Monoclinic Sc2VPO8 from first principles

Sc2VPO8 was modelled from ScVO4 (I41/amd) by making a 2 + 2 superlattice of V and P (110) planes.

VASP relaxed the cell in HSE06, with PBE PAW potentials (O, P, Sc_sv, V_sv), a 520 eV cutoff, Gaussian smearing of 0.02 eV, 25% exact exchange screened at 0.2 1/Å, and energies, forces and stresses corrected to twice the k-points along each axis by r2SCAN's change. A copy was also relaxed with r2SCAN (VASP) and the machine-learned potential CHGNet 0.3.0.

Computing times, on virtual CPUs of a shared Intel Xeon server
Method | k-points | One run
HSE06 (VASP) | 3×3×2 | 35 min on 16 CPUs
r2SCAN (VASP) | 5×5×3 | 4.1 min on 6 CPUs
OFR2 (VASP) | 5×5×3 | 3.6 min on 4 CPUs
M11 (VASP) | 3×3×2 | 34 min on 16 CPUs
HSE06+BSE (VASP) | 4×4×2 | 20 min on 16 CPUs
CHGNet 0.3.0 | n/a | under 1 s on 1 CPU
One run is the wall time to compute the 24-atom cell from scratch, at fixed geometry with those k-points, plus any analysis of its bands, orbitals and charges, which differs between methods. Semilocal runs correct the energies, forces and stresses of HSE06 (VASP) for a coarse k-mesh, and a single run's time leaves them out. The time of a method with +BSE in its name includes its semilocal bands and screening, but not the run whose gap it borrows.

The formation energy's elemental references include orthorhombic P. The HSE06 k-mesh is coarse, which can put its gap about 0.05 eV off.

{"space_group": "P2/c (No. 13)", "abc_angstrom": [5.558, 9.453, 5.621], "angles": [90, 115.64, 90], "sites": [["O", "4g", 0.0929, 0.2757, 0.0329], ["O", "4g", 0.4294, 0.2113, 0.5009], ["O", "4g", 0.2445, 0.0343, 0.6709], ["O", "4g", 0.2737, 0.529, 0.3251], ["Sc", "2e", 0, 0.1186, 0.25], ["Sc", "2f", 0.5, 0.3641, 0.25], ["P", "2f", 0.5, 0.1227, 0.75], ["V", "2e", 0, 0.6277, 0.25]]}

Method | Band gap (eV) | Formation energy (eV/atom) | Volume per atom (Å³) | Bulk modulus (GPa)
HSE06 | 4.63 | −3.088 | 11.09 | n/a
r2SCAN | 3.31 | −3.191 | 11.14 | n/a
CHGNet 0.3.0 | n/a | n/a | 11.44 | 151

In HSE06 the gap is nearly direct in this ordered cell; the valence edge is mainly O p; the conduction edge is mainly V d. M11 typically makes a semiconductor's gap 4.2 eV too wide. The hybrid M11 in the program VASP disagrees on the band gap, giving 10.40 eV. Excitons were added by the Bethe-Salpeter equation (HSE06+BSE, in VASP), on PBEsol bands moved rigidly to the gap of HSE06. A supercell's folded zone can make an indirect gap and its exciton count as direct. In tests, such excitons' binding energies lay up to 35% above those of published calculations. The ions are held still. In a polar crystal their screening weakens the real binding, at times severalfold if it is well under 1 eV. The equation's k-mesh and limited bands can put its refractive index 5% off, or 10% near the absorption edge. HSE06's gap is often 1 to 3 eV too narrow in a wide-gap crystal, and about 1 eV in a thin film, which puts the excitons too low by as much, and an index up to 15% too high. In HSE06+BSE, the lowest direct exciton's binding energy is 1.01 eV and the mean refractive index at 589 nm is 2.13. The binding energy counts from the smallest direct gap, and that exciton is dark or weak.

At 0 K, CHGNet 0.3.0 finds no imaginary vibration at the zone centre.